Relaxed structures: Mg3Cd3Zn2Se8

One point defect at a time was put into Mg3Cd3Zn2Se8: Mg vacancy (site 2 of 2); Se vacancy (next to 2 Cd, 1 Mg and 1 Zn); Cd vacancy (site 2 of 2). The perfect cell has 32 atoms. Its lattice was held, and the atoms relaxed.

Mg3Cd3Zn2Se8 (P-4), relaxed in r2SCAN:
{"group": "P-4", "cell": {"a": 5.943, "c": 11.896}, "sites": [["Cd", "1d", 0.5, 0.5, 0.5], ["Cd", "2g", 0, 0.5, 0.2477], ["Mg", "1c", 0.5, 0.5, 0], ["Mg", "2g", 0, 0.5, 0.7518], ["Se", "4h", 0.2314, 0.2432, 0.6226], ["Se", "4h", 0.2371, 0.7501, 0.8822], ["Zn", "1a", 0, 0, 0], ["Zn", "1b", 0, 0, 0.5]]}

Mg3Cd3Zn2Se8 (P-4), relaxed in PBEsol:
{"group": "P-4", "cell": {"a": 5.909, "c": 11.841}, "sites": [["Cd", "1d", 0.5, 0.5, 0.5], ["Cd", "2g", 0, 0.5, 0.2479], ["Mg", "1c", 0.5, 0.5, 0], ["Mg", "2g", 0, 0.5, 0.7512], ["Se", "4h", 0.2333, 0.242, 0.6219], ["Se", "4h", 0.2372, 0.7524, 0.8819], ["Zn", "1a", 0, 0, 0], ["Zn", "1b", 0, 0, 0.5]]}

A neutral Mg vacancy (site 2 of 2) in Mg3Cd3Zn2Se8 (P-4), 32-atom cell, spin-polarized, relaxed in r2SCAN:
31
Lattice="-5.9429 5.9429 0 -5.9429 -5.9429 0 5.9429 0 11.8958" pbc="T T T"
Zn -5.948 0.018 0.031
Zn -5.938 5.925 0.031
Mg -8.832 -2.967 0.053
Mg -3.054 -2.976 0.053
Se -7.381 1.502 1.409
Se -4.505 4.441 1.409
Se -4.599 -1.447 1.458
Se -1.344 1.447 1.458
Cd -8.914 0 2.992
Cd -2.971 0 2.965
Mg -5.943 2.971 2.959
Se -4.668 -4.489 4.399
Se -7.218 -1.454 4.399
Se -1.402 -1.474 4.513
Se -4.541 1.474 4.513
Cd -3.079 -3.006 5.885
Zn -5.96 -0.005 5.91
Zn 0.018 0.005 5.91
Cd -2.864 3.006 5.885
Se -1.481 -4.559 7.368
Se -4.52 -1.373 7.41
Se 1.481 -1.383 7.368
Se -1.423 1.373 7.41
Cd 0 -2.971 8.903
Mg -2.971 0 8.938
Mg 2.971 0 8.948
Cd 0 2.971 8.982
Se -1.459 -1.401 10.48
Se -4.484 1.401 10.48
Se 1.516 1.425 10.532
Se -1.516 4.518 10.532

A neutral Mg vacancy (site 2 of 2) in Mg3Cd3Zn2Se8 (P-4), 32-atom cell, spin-polarized, relaxed in PBEsol (doubtful):
31
Lattice="-5.9093 5.9093 0 -5.9093 -5.9093 0 5.9093 0 11.8412" pbc="T T T"
Mg -8.771 -2.975 0.079
Mg -3.047 -2.935 0.079
Zn -5.878 -0.028 0.056
Zn -0.031 0.028 0.056
Se -7.335 1.462 1.406
Se -4.483 4.448 1.406
Se -4.637 -1.511 1.525
Se -1.273 1.511 1.525
Cd -2.955 0 2.864
Mg -5.909 2.955 2.95
Cd -8.864 0 3.002
Se -4.654 -4.411 4.355
Se -7.165 -1.499 4.355
Se -1.412 -1.432 4.479
Se -4.497 1.432 4.479
Cd -3.049 -2.993 5.847
Cd -2.861 2.993 5.847
Zn -5.936 -0.038 5.859
Zn 0.027 0.038 5.859
Se -1.454 -4.53 7.309
Se 1.454 -1.38 7.309
Se -4.499 -1.385 7.364
Se -1.411 1.385 7.364
Cd 0 -2.955 8.858
Mg -2.955 0 8.897
Mg 2.955 0 8.898
Cd 0 2.955 8.957
Se -1.438 -1.402 10.435
Se -4.471 1.402 10.435
Se 1.491 1.409 10.49
Se -1.491 4.5 10.49

A neutral Se vacancy (next to 2 Cd, 1 Mg and 1 Zn) in Mg3Cd3Zn2Se8 (P-4), 32-atom cell, relaxed in r2SCAN:
31
Lattice="-5.9429 5.9429 0 -5.9429 -5.9429 0 5.9429 0 11.8958" pbc="T T T"
Zn -5.948 -0.049 0.014
Zn -0.072 0.001 0.047
Mg -3.028 2.848 0.131
Se -4.546 -1.51 1.435
Se -7.445 1.449 1.357
Se -4.635 4.409 1.472
Se -1.53 1.283 1.581
Mg -6.005 -3.024 2.921
Cd -8.956 -0.054 2.97
Mg -6.042 2.853 2.951
Cd -2.747 -0.529 3.309
Se -4.533 1.388 4.424
Se -4.517 -4.425 4.492
Se -7.296 -1.43 4.493
Cd -2.654 -2.5 5.369
Cd -2.99 2.974 5.851
Zn -5.927 0.077 5.988
Zn 0.353 0.413 6.298
Se -1.542 -4.369 7.192
Se -4.413 -1.395 7.276
Se 1.458 -1.39 7.429
Se -1.489 1.418 7.453
Cd -0.105 -2.996 8.938
Mg 3.025 0.107 8.861
Cd 0.069 3.059 8.92
Mg -3.011 -0.069 8.969
Se -1.504 4.567 10.435
Se -4.532 1.381 10.475
Se 1.456 1.391 10.475
Se -1.557 -1.486 10.576
Mg 2.905 -2.951 11.837

A neutral Se vacancy (next to 2 Cd, 1 Mg and 1 Zn) in Mg3Cd3Zn2Se8 (P-4), 32-atom cell, relaxed in PBEsol:
31
Lattice="-5.9093 5.9093 0 -5.9093 -5.9093 0 5.9093 0 11.8412" pbc="T T T"
Zn -5.914 -0.036 0.02
Zn -0.062 -0.008 0.051
Mg -3.024 2.822 0.151
Se -4.516 -1.492 1.431
Se -7.399 1.439 1.362
Se -4.627 4.385 1.488
Se -1.524 1.245 1.585
Mg -5.974 -3.012 2.912
Cd -8.904 -0.058 2.947
Mg -6.088 2.892 3.012
Cd -2.748 -0.528 3.285
Se -4.495 1.375 4.389
Se -4.466 -4.398 4.475
Se -7.259 -1.411 4.479
Cd -2.641 -2.496 5.338
Cd -2.973 2.954 5.815
Zn -5.88 0.085 5.952
Zn 0.358 0.403 6.268
Se -1.518 -4.32 7.137
Se -4.379 -1.401 7.216
Se 1.45 -1.402 7.392
Se -1.478 1.419 7.409
Mg 3.019 0.114 8.803
Cd -0.108 -2.974 8.903
Mg -2.991 -0.079 8.925
Cd 0.076 3.036 8.861
Se -4.52 1.37 10.424
Se 1.438 1.382 10.418
Se -1.471 4.541 10.374
Se -1.539 -1.483 10.545
Mg 2.895 -2.934 11.775

A neutral Cd vacancy (site 2 of 2) in Mg3Cd3Zn2Se8 (P-4), 32-atom cell, spin-polarized, relaxed in r2SCAN:
{"group": "I-4", "cell": {"a": 8.404, "c": 23.792}, "sites": [["Cd", "2c", 0, 0.5, 0.25], ["Cd", "8g", 0.2437, 0.2507, 0.8746], ["Mg", "4f", 0, 0.5, 0.001], ["Mg", "8g", 0.2454, 0.7492, 0.8746], ["Se", "8g", 0.0052, 0.7642, 0.8074], ["Se", "8g", 0.0054, 0.7605, 0.3127], ["Se", "8g", 0.0059, 0.2449, 0.559], ["Se", "8g", 0.0061, 0.2417, 0.0596], ["Zn", "2a", 0, 0, 0], ["Zn", "2b", 0, 0, 0.5], ["Zn", "4e", 0, 0, 0.253]]}

A neutral Cd vacancy (site 2 of 2) in Mg3Cd3Zn2Se8 (P-4), 32-atom cell, spin-polarized, relaxed in PBEsol (doubtful):
{"group": "I-4", "cell": {"a": 8.357, "c": 23.682}, "sites": [["Cd", "2c", 0, 0.5, 0.25], ["Cd", "8g", 0.2394, 0.2521, 0.8731], ["Mg", "4f", 0, 0.5, 0.0024], ["Mg", "8g", 0.2408, 0.7469, 0.8724], ["Se", "8g", 0.0026, 0.7494, 0.803], ["Se", "8g", 0.0033, 0.7618, 0.3118], ["Se", "8g", 0.0045, 0.2446, 0.5592], ["Se", "8g", 0.0051, 0.2386, 0.0613], ["Zn", "2a", 0, 0, 0], ["Zn", "2b", 0, 0, 0.5], ["Zn", "4e", 0, 0, 0.2497]]}
